Relaxed structures: TaPtSe4

In TaPtSe4, one Se atom in 16 (next to 3 Pt) was replaced by P or I. All runs used one cell of 24 atoms, in which the atoms and the lattice relaxed.

P substituting for Se (next to 3 Pt) in TaPtSe4 (P-3m1), 1 in 16, relaxed in rev-vdW-DF2 (VASP):
{"group": "P3m1", "cell": {"a": 7.215, "c": 11.521}, "sites": [["P", "1a", 0, 0, 0.3915], ["Pt", "1c", "2/3", "1/3", 0.4953], ["Pt", "3d", 0.165, 0.33, 0.4931], ["Se", "1a", 0, 0, 0.8629], ["Se", "1b", "1/3", "2/3", 0.1414], ["Se", "1b", "1/3", "2/3", 0.6248], ["Se", "3d", 0.331, 0.1655, 0.1436], ["Se", "3d", 0.3311, 0.1656, 0.6145], ["Se", "3d", 0.5001, 0.0001, 0.3752], ["Se", "3d", 0.5002, 0.0003, 0.864], ["Ta", "1c", "2/3", "1/3", 0.005], ["Ta", "3d", 0.1662, 0.3324, 0.0026]]}

I substituting for Se (next to 3 Pt) in TaPtSe4 (P-3m1), 1 in 16, relaxed in rev-vdW-DF2 (VASP):
{"group": "P3m1", "cell": {"a": 7.241, "c": 11.969}, "sites": [["I", "1a", 0, 0, 0.3636], ["Pt", "1c", "2/3", "1/3", 0.5076], ["Pt", "3d", 0.1692, 0.3383, 0.5099], ["Se", "1a", 0, 0, 0.8612], ["Se", "1b", "1/3", "2/3", 0.1291], ["Se", "1b", "1/3", "2/3", 0.6263], ["Se", "3d", 0.0009, 0.5004, 0.3919], ["Se", "3d", 0.0024, 0.5012, 0.8596], ["Se", "3d", 0.335, 0.1675, 0.6243], ["Se", "3d", 0.3359, 0.1679, 0.1268], ["Ta", "1c", "2/3", "1/3", 0.9911], ["Ta", "3d", 0.1669, 0.3339, 0.9945]]}
